Computed properties of TaNb3C2N2 (C2/m)

The starting structure is that of NbN (Fm-3m), with 1/2 of the N replaced by C and 1/4 of the Nb replaced by Ta in one ordered arrangement.

How was it computed?
GPAW relaxed the cell in PBE, with GPAW's PBE PAW data sets, plane waves to 850 eV, Gaussian smearing of 0.1 eV. A copy was also relaxed with the machine-learned potential SevenNet-0.

Computing times, on virtual CPUs of a shared server
Method | k-points | One run
PBE (GPAW) | 11×11×7 | 7.7 min on 8 CPUs
SevenNet-0 | n/a | under 1 s on 1 CPU
One run is the wall time to compute the 8-atom cell from scratch, at fixed geometry with those k-points, plus any analysis of its bands, orbitals and charges, which differs between methods.

The density of states is a broadened average over interpolated bands, and can be 20% or more from the value at the Fermi level itself. The formation energy's elemental references include diamond-cubic C.

What does the calculation predict?
Property | Method and value
Formation energy (eV/atom) | PBE gives −0.847, SevenNet-0 gives −0.788
Volume per atom (Å³) | PBE gives 11.02, SevenNet-0 gives 11.22
Bulk modulus (GPa) | SevenNet-0 gives 281
Density of states at E_F (states/eV per atom) | PBE gives 0.35

It has no band gap in PBE, and the states at the Fermi level are mainly Nb d.

What is known of its stability?
At 0 K, SevenNet-0 finds a vibration that is very soft or unstable.

Where are the atoms?
Monoclinic, C2/m (No. 12), with a = 10.459 Å, b = 3.140 Å, c = 5.463 Å, β = 100.8°
C 4i (0.3786, 0, 0.126)
N 4i (0.1269, 0, 0.373)
Nb 2d (0, 1/2, 1/2), 4i (0.7545, 0, 0.235)
Ta 2a (0, 0, 0)